Crystal record: Nb4Se5STe2 (P1)

This crystal was derived from W2S3Te (Cm; itself made from WS2 by substitution) by replacing 83.3% of the S by Se in an ordered pattern, then replacing W by Nb.

Method
r2SCAN+D3(BJ): meta-GGA DFT, gave the structure
HSE06+D3(BJ): hybrid DFT, relaxed for itself
rVV10: plane-wave DFT, relaxed for itself

Computing times, on virtual CPUs of a shared AMD EPYC server
Method | k-points | One run
r2SCAN+D3(BJ) | 6×6×5 | 3.3 min on 2 CPUs
rVV10 | 6×6×5 | 2.3 min on 2 CPUs
HSE06+D3(BJ) | 6×6×5 | 2.2 min on 12 CPUs
One run is the wall time to compute the 12-atom cell from scratch, at fixed geometry with those k-points, plus any analysis of its bands, orbitals and charges, which differs between methods.

The formation energy's elemental references include the S8 molecule. HSE06+D3(BJ): In tests on layered crystals, this functional made a layer's own lattice about 1% too small, and put the layers about 3% too close. HSE06+D3(BJ) tends to make a metal's bands too wide and its moments too large, so a GGA is often nearer to measurement. The density of states is a broadened average over interpolated bands, and can be 20% or more from the value at the Fermi level itself.

Structure
Triclinic, P1 (No. 1), with a = 6.848 Å, b = 7.003 Å, c = 7.011 Å, α = 60.1°, β = 75.1°, γ = 75.2°
Se (0.269, 0.783, 0.292), (0.755, 0.873, 0.376), (0.748, 0.375, 0.376), (0.246, 0.794, 0.790), (0.257, 0.294, 0.784)
S (0.242, 0.295, 0.297)
Te (0.719, 0.380, 0.881), (0.735, 0.878, 0.875)
Nb (0.014, 0.012, 0.475), (0.010, 0.499, 0.489), (0.015, 0.479, 0.015), (0.014, 0.001, 0.012)

Properties
Method | Formation energy (eV/atom) | Volume per atom (Å³) | Density of states within 0.4 eV of E_F (states/eV per atom) | Highest phonon at Γ (cm⁻¹)
r2SCAN+D3(BJ) | −0.905 | 23.19 | 0.63 | 345
HSE06+D3(BJ) | −0.898 | 21.19 | 0.46 | n/a
rVV10 | −0.736 | 24.01 | 0.74 | 323

It has no band gap in r2SCAN+D3(BJ), and the states at the Fermi level are mainly Nb d. It has none in HSE06+D3(BJ) either.

Stability
At 0 K, r2SCAN+D3(BJ) finds no imaginary vibration at the zone centre.